Cubic Eu3Fe6Ga2 from first principles

The starting structure is that of Dy3Ni6Ga2 (Im-3m), with Dy replaced by Eu, and Ni replaced by Fe.

Method
VASP relaxed the atoms and the lattice in PBE+U, with PBE PAW potentials (Fe_pv, Ga_d, Eu), a 520 eV cutoff, Gaussian smearing of 0.1 eV, U = 6 eV on Eu f and 4×4×4 k-points along the computed cell's own vectors. The spins are collinear and spin–orbit coupling is left out, so no moment has an orbital part. An atom's moment is the part within a sphere round it, so the atoms' moments needn't add up to the cell's. In a test, such moments on V to Ni lay typically 0.2 to 0.4 μB from measured ordered moments. In a test, a search of spin orders like the one below ended with antiparallel spins for three in four known antiferromagnets, and with parallel ones for seven in eight ferromagnets.

Computing times, on virtual CPUs of a shared Intel Xeon server
Method | k-points | Work | Runs | Total CPU time
PBE+U (VASP) | 4×4×4 | 1 cell of 22 atoms, relaxed | 5 | 48 h
A total includes any relaxation, mostly from another method's geometry, and further runs for band edges, spin states, other properties or references, whose cells and meshes can differ.

The PBE+U formation energy is against the pure elements, each relaxed by the same method, and has no fitted corrections. In a test on known compounds, such values lay typically 0.05 eV per atom from measured enthalpies, and over 0.18 in one case of ten.

Structure
The crystal is cubic (Im-3m). Its 22-atom cell in fractional coordinates:
a, b, c = 7.929, 7.929, 7.929 Å; α, β, γ = 109.47°, 109.47°, 109.47°
Fe 0.3429 0.3429 0.6857
Fe 0.6571 0 0.3429
Fe 0 0.6571 0.3429
Fe 0.6571 0.3429 0
Fe 0.3429 0.6857 0.3429
Fe 0 0.3429 0.6571
Fe 0.3429 0.6571 0
Fe 0.3429 0 0.6571
Fe 0.6857 0.3429 0.3429
Fe 0.6571 0.6571 0.3143
Fe 0.6571 0.3143 0.6571
Fe 0.3143 0.6571 0.6571
Ga 0 0 0.5
Ga 0 0.5 0
Ga 0.5 0 0
Ga 0.5 0.5 0.5
Eu 0.7288 0.7288 0
Eu 0.2712 0 0.2712
Eu 0 0.2712 0.2712
Eu 0.2712 0.2712 0
Eu 0.7288 0 0.7288
Eu 0 0.7288 0.7288

Spin moments in μB, in the same order of atoms:
PBE+U: −2.37 −2.37 −2.37 −2.37 −2.37 −2.37 −2.37 −2.37 −2.37 −2.37 −2.37 −2.37 0.16 0.16 0.16 0.16 6.82 6.82 6.82 6.82 6.82 6.82

Results
Property | Method and value
Net spin moment of the 22-atom cell | PBE+U gives 17.39 μB
Formation energy | PBE+U gives 0.086 eV/atom
Volume | PBE+U gives 17.44 Å³ per atom

In PBE+U the state given has antiparallel spins that don't cancel, and no gap or one of under 0.1 eV. Its spins started with sizes of 3 μB on Fe and 7 μB on Eu. The crystal was first relaxed from a start with the spin of Eu opposed to those of the 3d metals, and one other pattern of signs was then tried at that geometry. The first state is the one given. The other had parallel spins, with a net moment of 69.21 μB for this cell, and lay 62 meV per atom of Eu or Fe above it. An order that wasn't tried may lie lower. The relaxation kept the symmetry of the atoms and their starting spins. Any distortions of under 0.02 Å were then averaged out.

As the formation energy is positive, the crystal is unstable against its elements in this method.